Crystal record: Ta3Ir4Ti (P4/mmm)

Ta3Ir4Ti was modelled from Ta3Ru4Al (P4/mmm) by replacing Ru by Ir, then replacing Al by Ti.

How was it computed?
We optimised the atoms and lattice with plane-wave r2SCAN in VASP, keeping the symmetry. For comparison we relaxed it with PBEsol (VASP), the machine-learned potential MACE-MPA-0 and SOGGA (VASP).

Computing times, on virtual CPUs of a shared Intel Xeon server
Method | k-points | One run
r2SCAN (VASP) | 13×13×3 | not given
PBEsol (VASP) | 13×13×3 | not given
SOGGA (VASP) | 13×13×3 | not given
MACE-MPA-0 | n/a | under 1 s on 1 CPU
PBEsol+DMFT (w2dynamics) | 12×12×2 | 6.5 min on 8 CPUs
One run is the wall time to compute the 8-atom cell from scratch, at fixed geometry with those k-points, plus any analysis of its bands, orbitals and charges, which differs between methods. DMFT's k-points and times are for primitive cells, which can have fewer atoms, and one run covers its bands and all the iterations of its loop.

SOGGA is a GGA for solids, which keeps the gradient expansion to second order. The density of states is a broadened average over interpolated bands, and can be 20% or more from the value at the Fermi level itself.

Where are the atoms?
The crystal is tetragonal (P4/mmm). Its primitive cell in POSCAR format:
Ta3Ir4Ti
1.0
2.8873 0 0
0 2.8873 0
0 0 15.0114
Ti Ir Ta
1 4 3
Direct
0 0 0.5
0.5 0.5 0.1279
0.5 0.5 0.8721
0.5 0.5 0.3862
0.5 0.5 0.6138
0 0 0
0 0 0.2559
0 0 0.7441

What does the calculation predict?
Property | r2SCAN | PBEsol | MACE-MPA-0 | SOGGA
Formation energy (eV/atom) | −0.729 | −0.660 | −0.658 | −0.649
Volume per atom (Å³) | 15.64 | 15.36 | 15.79 | 15.25
Bulk modulus (GPa) | n/a | n/a | 270 | n/a
Density of states at E_F (states/eV per atom) | 0.67 | 0.73 | n/a | 0.71

It has no band gap in r2SCAN, and the states at the Fermi level are mainly Ta d and Ir d. Dynamical mean-field theory (PBEsol+DMFT in w2dynamics; U = 3.7 eV and J = 0.57 eV on Ti d) describes the paramagnet at 600 K. Such results depend on U and J. The paramagnet is a Fermi liquid. It has a mass enhancement of 1.0 and no large unscreened d moment.

What is known of its stability?
At 0 K, MACE-MPA-0 finds no imaginary vibration in a supercell of 32 atoms.